Relaxed structures: MgZrAu6

One point defect at a time was put into MgZrAu6: Au-on-Zr antisite; Au vacancy (next to 8 Au, 2 Mg and 2 Zr). The perfect cell has 32 atoms. Its lattice was held, and the atoms relaxed.

MgZrAu6 (C2/m), relaxed in r2SCAN:
{"group": "C2/m", "cell": {"a": 9.138, "b": 4.203, "c": 8.341, "beta": 117.17}, "sites": [["Au", "4i", 0.0011, 0.5, 0.7513], ["Au", "4i", 0.2494, 0.5, 0.1235], ["Au", "4i", 0.2499, 0, 0.3741], ["Mg", "2a", 0, 0, 0], ["Zr", "2c", 0, 0, 0.5]]}

MgZrAu6 (C2/m), relaxed in PBEsol:
{"group": "C2/m", "cell": {"a": 9.104, "b": 4.152, "c": 8.257, "beta": 117.01}, "sites": [["Au", "4i", 0.0013, 0.5, 0.751], ["Au", "4i", 0.2495, 0.5, 0.1241], ["Au", "4i", 0.2498, 0.5, 0.625], ["Mg", "2a", 0, 0, 0], ["Zr", "2c", 0, 0, 0.5]]}

A neutral Au-on-Zr antisite in MgZrAu6 (C2/m), 32-atom cell, relaxed in r2SCAN:
{"group": "C2/m", "cell": {"a": 16.683, "b": 8.407, "c": 9.138, "beta": 117.17}, "sites": [["Au", "2a", 0, 0, 0], ["Au", "4i", 0.0626, 0, 0.7489], ["Au", "4i", 0.0631, 0.5, 0.7498], ["Au", "4i", 0.1255, 0.5, 0.5016], ["Au", "4i", 0.1261, 0, 0.5002], ["Au", "4i", 0.188, 0.5, 0.2516], ["Au", "4i", 0.1888, 0, 0.25], ["Au", "8j", 0.0634, 0.2496, 0.2511], ["Au", "8j", 0.1264, 0.2518, 0.0009], ["Au", "8j", 0.1883, 0.2494, 0.7514], ["Mg", "4f", 0.25, 0.25, 0.5], ["Mg", "4i", 0.2472, 0.5, 0.0002], ["Zr", "2b", 0, 0.5, 0], ["Zr", "4h", 0, 0.2488, 0.5]]}

A neutral Au-on-Zr antisite in MgZrAu6 (C2/m), 32-atom cell, relaxed in PBEsol:
{"group": "C2/m", "cell": {"a": 16.515, "b": 8.303, "c": 9.104, "beta": 117.01}, "sites": [["Au", "2b", 0, 0.5, 0], ["Au", "4i", 0.0624, 0.5, 0.7491], ["Au", "4i", 0.063, 0, 0.7499], ["Au", "4i", 0.1255, 0, 0.5011], ["Au", "4i", 0.1257, 0.5, 0.5009], ["Au", "4i", 0.1879, 0, 0.2505], ["Au", "4i", 0.188, 0.5, 0.2506], ["Au", "8j", 0.063, 0.2502, 0.2508], ["Au", "8j", 0.1261, 0.2488, 0.0011], ["Au", "8j", 0.1881, 0.2499, 0.7511], ["Mg", "4f", 0.25, 0.25, 0.5], ["Mg", "4i", 0.2479, 0, 0.0002], ["Zr", "2a", 0, 0, 0], ["Zr", "4h", 0, 0.2511, 0.5]]}

A neutral Au vacancy (next to 8 Au, 2 Mg and 2 Zr) in MgZrAu6 (C2/m), 32-atom cell, relaxed in r2SCAN:
31
Lattice="0 -8.4065 0 9.1384 0 -0.007 -3.8032 4.2033 7.4238" pbc="T T T"
Mg 4.554 -6.346 0.032
Mg 4.554 -2.061 0.032
Mg 0 0 0.003
Au 1.857 -6.349 0.928
Au 6.378 -4.203 0.925
Au 1.857 -2.057 0.928
Au 6.342 0 0.935
Au 3.609 -4.203 1.839
Au -0.951 -6.303 1.858
Au -0.951 -2.103 1.858
Au 5.402 -6.344 2.747
Au 5.402 -2.063 2.747
Au 0.947 0 2.731
Au 0.855 -4.203 2.785
Zr 7.228 -4.203 3.718
Zr 2.673 -2.084 3.691
Zr -1.899 0 3.707
Zr 2.673 2.084 3.691
Au 4.447 0 4.506
Au 4.467 -4.203 4.646
Au -0.099 -2.105 4.66
Au -0.099 2.105 4.66
Au 1.725 -4.203 5.583
Au -2.855 -2.094 5.574
Au 1.726 0 5.564
Au -2.855 2.094 5.574
Au 3.532 -2.091 6.511
Au -1.062 0 6.506
Au 3.532 2.091 6.511
Au -1.038 -4.203 6.558
Mg 5.33 0 7.408

A neutral Au vacancy (next to 8 Au, 2 Mg and 2 Zr) in MgZrAu6 (C2/m), 32-atom cell, relaxed in PBEsol:
31
Lattice="0 -8.3033 0 9.1041 0 0.0206 -3.7665 4.1517 7.3483" pbc="T T T"
Mg 9.098 0 0.021
Mg 4.531 -6.278 0.054
Mg 4.531 -2.025 0.054
Au 1.837 -6.27 0.925
Au 6.347 -4.152 0.939
Au 1.837 -2.034 0.925
Au 6.336 0 0.949
Au 3.598 -4.152 1.838
Au 8.16 -6.221 1.858
Au 8.16 -2.083 1.858
Au 0.937 0 2.724
Au 5.4 -6.264 2.753
Au 0.865 -4.152 2.765
Au 5.4 -2.04 2.753
Zr -1.889 -4.152 3.685
Zr 2.678 -2.053 3.662
Zr -1.877 0 3.673
Zr 2.678 2.053 3.662
Au 4.452 0 4.496
Au 4.468 -4.152 4.609
Au -0.08 -2.08 4.612
Au -0.08 2.08 4.612
Au 1.742 -4.152 5.527
Au -2.823 -2.068 5.517
Au 1.738 0 5.52
Au -2.823 2.068 5.517
Au -1.027 0 6.449
Au -1.021 -4.152 6.483
Au 3.531 -2.067 6.457
Au 3.531 2.067 6.457
Mg 5.334 0 7.361
